W3NbMo2Ru3Ni3 (P-1)

W3NbMo2Ru3Ni3 was derived from WMoRuNi (Pmmm) by replacing 33.3% of the Mo by Nb in an ordered pattern.

r2SCAN: meta-GGA DFT, gave the structure
HSE06: hybrid DFT, relaxed for itself
PBEsol: plane-wave DFT, relaxed for itself
PET-OMat-S: machine-learned potential, relaxed for itself

Computing times, on virtual CPUs of a shared AMD EPYC server
Method | k-points | One run
r2SCAN | 7×7×5 | 1.8 min on 2 CPUs
PBEsol | 7×7×5 | 2.5 min on 1 CPU
r2SCAN+rVV10 | 7×7×5 | 63 s on 2 CPUs
HSE06 | 7×7×5 | 86 s on 8 CPUs
PET-OMat-S | n/a | under 1 s on 1 CPU
One run is the wall time to compute the 12-atom cell from scratch, at fixed geometry with those k-points, plus any analysis of its bands, orbitals and charges, which differs between methods.

The properties listed below are for a state with no moment on Ni. HSE06 tends to make a metal's bands too wide and its moments too large, so a GGA is often nearer to measurement. The density of states is a broadened average over interpolated bands, and can be 20% or more from the value at the Fermi level itself. A review of the runs doubts the density of states, as the average over energy may be far from the value at the Fermi level itself, and can even change the other way.

The crystal is triclinic (P-1). Its primitive cell in fractional coordinates:
a, b, c = 5.416, 5.405, 6.626 Å; α, β, γ = 90.33°, 90.08°, 59.89°
Ni 0.6684 0.1644 0.3357
Ni 0 0.5 0
Ni 0.3316 0.8356 0.6643
Nb 0.5 0 0
Mo 0.8347 0.3358 0.67
Mo 0.1653 0.6642 0.33
Ru 0.5 0.5 0
Ru 0.8358 0.8345 0.6635
Ru 0.1642 0.1655 0.3365
W 0 0 0
W 0.331 0.3427 0.6594
W 0.669 0.6573 0.3406

At 0 K, r2SCAN finds no imaginary vibration at the zone centre. Its r2SCAN energy of mixing from WMoRuNi and WNbRuNi in the Pmmm structure is −5 meV/atom.

Property | r2SCAN | HSE06 | PBEsol | PET-OMat-S
Formation energy (eV/atom) | −0.017 | 0.006 | −0.044 | −0.017
Volume per atom (Å³) | 13.98 | 13.81 | 13.79 | 14.25
Bulk modulus (GPa) | n/a | n/a | 286 | 254
Density of states within 0.4 eV of E_F (states/eV per atom) | 0.61 | 0.46 | 0.66 | n/a
Shear modulus (GPa) | n/a | n/a | 125 | 104
Debye temperature from elasticity (K) | n/a | n/a | 426 | 393

It has no band gap in r2SCAN. It has none in HSE06 either.